Relaxed structures: CaIn

In CaIn, a fraction x of the Ca atoms was replaced by La. Every composition used one cell of 8 atoms with 4 of these sites, and the atoms and the lattice relaxed.

CaIn (I4/mmm), relaxed in PBEsol (VASP):
{"group": "I4/mmm", "cell": {"a": 7.252, "c": 8.308}, "sites": [["Ca", "4d", 0, 0.5, 0.25], ["Ca", "4e", 0, 0, 0.2904], ["In", "8h", 0.2196, 0.2196, 0]]}

LaIn (I4/mmm), relaxed in PBEsol (VASP):
{"group": "I4/mmm", "cell": {"a": 7.186, "c": 8.966}, "sites": [["In", "8h", 0.2187, 0.2187, 0], ["La", "4d", 0, 0.5, 0.25], ["La", "4e", 0, 0, 0.2857]]}
